Relaxed structures: W2TiMoSi4

One point defect at a time was put into W2TiMoSi4: Si vacancy (next to 4 Mo, 6 Si and 2 W); Ti vacancy (next to 6 Si, 2 Ti and 4 W). The perfect cell has 32 atoms. Its lattice was held, and the atoms relaxed.

W2TiMoSi4 (Pmm2), relaxed in r2SCAN+SOC:
{"group": "Pmm2", "cell": {"a": 3.143, "b": 7.394, "c": 10.162}, "sites": [["Mo", "1c", 0.5, 0, 0.4832], ["Mo", "1d", 0.5, 0.5, 0.488], ["Si", "2g", 0, 0.2438, 0.0658], ["Si", "2g", 0, 0.2493, 0.5613], ["Si", "2h", 0.5, 0.2476, 0.815], ["Si", "2h", 0.5, 0.2589, 0.3136], ["Ti", "1a", 0, 0, 0.2435], ["Ti", "1d", 0.5, 0.5, 0.9868], ["W", "1a", 0, 0, 0.7335], ["W", "1b", 0, 0.5, 0.2323], ["W", "1b", 0, 0.5, 0.7388], ["W", "1c", 0.5, 0, 0.9885]]}

A neutral Si vacancy (next to 4 Mo, 6 Si and 2 W) in W2TiMoSi4 (Pmm2), 32-atom cell, relaxed in r2SCAN:
31
Lattice="6.2933 0 0 0 7.3983 0 -3.1466 0 10.1431" pbc="T T T"
Si 1.573 1.801 0.631
Si 4.72 5.584 0.604
Si 4.72 1.789 0.713
Si 1.573 5.618 0.744
W 1.573 3.6 2.389
W 4.72 3.767 2.368
Ti 1.573 0.124 2.541
Ti 4.72 7.303 2.491
Si 0.085 5.466 3.215
Si 3.062 5.466 3.215
Si -0.12 1.927 3.317
Si 3.267 1.927 3.317
Mo -0.01 7.383 4.936
Mo 3.157 7.383 4.936
Mo -0.006 3.737 5.011
Mo 3.152 3.737 5.011
Si 1.573 1.848 5.507
Si -1.573 5.552 5.556
Si 1.573 5.56 5.764
W 1.573 0.145 7.427
W -1.573 7.241 7.385
W 1.573 3.543 7.506
W -1.573 3.854 7.47
Si -0.197 1.821 8.154
Si 3.344 1.821 8.154
Si 0.136 5.575 8.235
Si 3.011 5.575 8.235
W -0.001 0.009 10.016
W 3.147 0.009 10.016
Ti 0.001 3.681 9.988
Ti 3.145 3.681 9.988

A neutral Si vacancy (next to 4 Mo, 6 Si and 2 W) in W2TiMoSi4 (Pmm2), 32-atom cell, relaxed in PBEsol:
31
Lattice="6.1672 0 0 0 7.5059 0 -3.0836 0 10.0292" pbc="T T T"
Si 4.625 5.66 0.594
Si 1.542 1.834 0.679
Si 4.625 1.83 0.72
Si 1.542 5.684 0.692
W 4.625 3.834 2.346
W 1.542 3.703 2.377
Ti 4.625 7.406 2.442
Ti 1.542 0.066 2.501
Si -0.112 1.94 3.244
Si 3.195 1.94 3.244
Si 0.066 5.564 3.223
Si 3.018 5.564 3.223
Mo -0.014 0.016 4.883
Mo 3.098 0.016 4.883
Mo -0.009 3.753 4.944
Mo 3.093 3.753 4.944
Si 1.542 1.872 5.496
Si -1.542 5.636 5.471
Si 1.542 5.641 5.681
W 1.542 0.117 7.349
W -1.542 7.341 7.301
W 1.542 3.622 7.413
W -1.542 3.922 7.368
Si -0.199 1.857 8.03
Si 3.282 1.857 8.03
Si 0.124 5.649 8.178
Si 2.96 5.649 8.178
W -0.002 0.028 9.902
W 3.085 0.028 9.902
Ti 0 3.714 9.876
Ti 3.083 3.714 9.876

A neutral Ti vacancy (next to 6 Si, 2 Ti and 4 W) in W2TiMoSi4 (Pmm2), 32-atom cell, relaxed in r2SCAN:
{"group": "Amm2", "cell": {"a": 7.398, "b": 6.293, "c": 20.286}, "sites": [["Mo", "2a", 0, 0, 0.2415], ["Mo", "2a", 0, 0, 0.7416], ["Mo", "2b", 0.5, 0, 0.2442], ["Mo", "2b", 0.5, 0, 0.7437], ["Si", "4c", 0.2474, 0, 0.4103], ["Si", "4c", 0.259, 0, 0.6552], ["Si", "4c", 0.2592, 0, 0.9144], ["Si", "4c", 0.2595, 0, 0.1556], ["Si", "8f", 0.25, 0.2499, 0.7821], ["Si", "8f", 0.2579, 0.2328, 0.0268], ["Ti", "2b", 0.5, 0, 0.498], ["Ti", "4d", 0, 0.2499, 0.1179], ["W", "2a", 0, 0, 0.4963], ["W", "2a", 0, 0, 0.9942], ["W", "4d", 0, 0.2465, 0.8683], ["W", "4e", 0.5, 0.2495, 0.1163], ["W", "4e", 0.5, 0.2497, 0.3709]]}

A neutral Ti vacancy (next to 6 Si, 2 Ti and 4 W) in W2TiMoSi4 (Pmm2), 32-atom cell, relaxed in PBEsol:
{"group": "Amm2", "cell": {"a": 7.506, "b": 6.167, "c": 20.058}, "sites": [["Mo", "2a", 0, 0, 0.2418], ["Mo", "2a", 0, 0, 0.7421], ["Mo", "2b", 0.5, 0, 0.2438], ["Mo", "2b", 0.5, 0, 0.7437], ["Si", "4c", 0.2487, 0, 0.4098], ["Si", "4c", 0.2572, 0, 0.6563], ["Si", "4c", 0.2577, 0, 0.1565], ["Si", "4c", 0.2605, 0, 0.9144], ["Si", "8f", 0.2495, 0.2499, 0.2816], ["Si", "8f", 0.2576, 0.2334, 0.0281], ["Ti", "2b", 0.5, 0, 0.4965], ["Ti", "4d", 0, 0.2494, 0.6179], ["W", "2a", 0, 0, 0.4955], ["W", "2a", 0, 0, 0.9935], ["W", "4d", 0, 0.2467, 0.8676], ["W", "4e", 0.5, 0.2496, 0.3694], ["W", "4e", 0.5, 0.25, 0.6167]]}

A neutral Ti vacancy (next to 6 Si, 2 Ti and 4 W) in W2TiMoSi4 (Pmm2), 32-atom cell, relaxed in r2SCAN+SOC:
{"group": "Amm2", "cell": {"a": 7.394, "b": 6.286, "c": 20.323}, "sites": [["Mo", "2a", 0, 0, 0.2416], ["Mo", "2a", 0, 0, 0.7417], ["Mo", "2b", 0.5, 0, 0.2441], ["Mo", "2b", 0.5, 0, 0.7436], ["Si", "4c", 0.2478, 0, 0.4102], ["Si", "4c", 0.2588, 0, 0.6552], ["Si", "4c", 0.2593, 0, 0.1557], ["Si", "4c", 0.2596, 0, 0.9145], ["Si", "8f", 0.2499, 0.2499, 0.7822], ["Si", "8f", 0.2579, 0.2328, 0.027], ["Ti", "2b", 0.5, 0, 0.4979], ["Ti", "4d", 0, 0.2498, 0.1177], ["W", "2a", 0, 0, 0.496], ["W", "2a", 0, 0, 0.9941], ["W", "4d", 0, 0.2464, 0.8683], ["W", "4e", 0.5, 0.2494, 0.1163], ["W", "4e", 0.5, 0.2498, 0.3707]]}
